Relaxed structures: YTi2Pd9

One point defect at a time was put into YTi2Pd9: Ti-on-Pd antisite (site 2 of 4); Y-on-Pd antisite (site 3 of 4). The perfect cell has 24 atoms. Its lattice was held, and the atoms relaxed.

YTi2Pd9 (P4/mmm), relaxed in r2SCAN:
{"group": "P4/mmm", "cell": {"a": 3.961, "c": 11.873}, "sites": [["Pd", "1c", 0.5, 0.5, 0], ["Pd", "2e", 0, 0.5, 0.5], ["Pd", "2h", 0.5, 0.5, 0.3401], ["Pd", "4i", 0, 0.5, 0.1814], ["Ti", "2g", 0, 0, 0.3362], ["Y", "1a", 0, 0, 0]]}

YTi2Pd9 (P4/mmm), relaxed in PBEsol:
{"group": "P4/mmm", "cell": {"a": 3.931, "c": 11.79}, "sites": [["Pd", "1c", 0.5, 0.5, 0], ["Pd", "2e", 0, 0.5, 0.5], ["Pd", "2h", 0.5, 0.5, 0.3398], ["Pd", "4i", 0, 0.5, 0.1807], ["Ti", "2g", 0, 0, 0.336], ["Y", "1a", 0, 0, 0]]}

A neutral Ti-on-Pd antisite (site 2 of 4) in YTi2Pd9 (P4/mmm), 24-atom cell, relaxed in r2SCAN:
{"group": "Fmmm", "cell": {"a": 7.923, "b": 7.923, "c": 23.746}, "sites": [["Pd", "4b", 0, 0, 0.5], ["Pd", "8c", 0, 0.25, 0.25], ["Pd", "8e", 0.25, 0.25, 0], ["Pd", "8i", 0, 0, 0.1598], ["Pd", "8i", 0, 0, 0.34], ["Pd", "16j", 0.25, 0.25, 0.1599], ["Pd", "16m", 0, 0.2412, 0.0799], ["Ti", "4a", 0, 0, 0], ["Ti", "16n", 0.24, 0, 0.4164], ["Y", "8d", 0.25, 0, 0.25]]}

A neutral Ti-on-Pd antisite (site 2 of 4) in YTi2Pd9 (P4/mmm), 24-atom cell, relaxed in PBEsol:
{"group": "Fmmm", "cell": {"a": 7.862, "b": 7.862, "c": 23.579}, "sites": [["Pd", "4b", 0, 0, 0.5], ["Pd", "8c", 0, 0.25, 0.25], ["Pd", "8e", 0.25, 0.25, 0], ["Pd", "8i", 0, 0, 0.16], ["Pd", "8i", 0, 0, 0.3397], ["Pd", "16j", 0.25, 0.25, 0.1602], ["Pd", "16m", 0, 0.2419, 0.0801], ["Ti", "4a", 0, 0, 0], ["Ti", "16n", 0.2406, 0, 0.4163], ["Y", "8d", 0.25, 0, 0.25]]}

A neutral Y-on-Pd antisite (site 3 of 4) in YTi2Pd9 (P4/mmm), 24-atom cell, relaxed in r2SCAN:
{"group": "I4mm", "cell": {"a": 5.602, "c": 23.746}, "sites": [["Pd", "2a", 0, 0, 0.0007], ["Pd", "2a", 0, 0, 0.3297], ["Pd", "2a", 0, 0, 0.4972], ["Pd", "2a", 0, 0, 0.6697], ["Pd", "2a", 0, 0, 0.8331], ["Pd", "8c", 0.2433, 0.2433, 0.7522], ["Pd", "8c", 0.2448, 0.2448, 0.5882], ["Pd", "8c", 0.2494, 0.2494, 0.4097], ["Ti", "4b", 0, 0.5, 0.1676], ["Ti", "4b", 0, 0.5, 0.3327], ["Y", "2a", 0, 0, 0.1712], ["Y", "4b", 0, 0.5, 0.4987]]}

A neutral Y-on-Pd antisite (site 3 of 4) in YTi2Pd9 (P4/mmm), 24-atom cell, relaxed in PBEsol:
{"group": "I4mm", "cell": {"a": 5.559, "c": 23.579}, "sites": [["Pd", "2a", 0, 0, 0.0006], ["Pd", "2a", 0, 0, 0.3299], ["Pd", "2a", 0, 0, 0.4974], ["Pd", "2a", 0, 0, 0.6696], ["Pd", "2a", 0, 0, 0.8331], ["Pd", "8c", 0.2436, 0.2436, 0.7522], ["Pd", "8c", 0.245, 0.245, 0.5879], ["Pd", "8c", 0.2495, 0.2495, 0.41], ["Ti", "4b", 0, 0.5, 0.1675], ["Ti", "4b", 0, 0.5, 0.3329], ["Y", "2a", 0, 0, 0.171], ["Y", "4b", 0, 0.5, 0.4987]]}
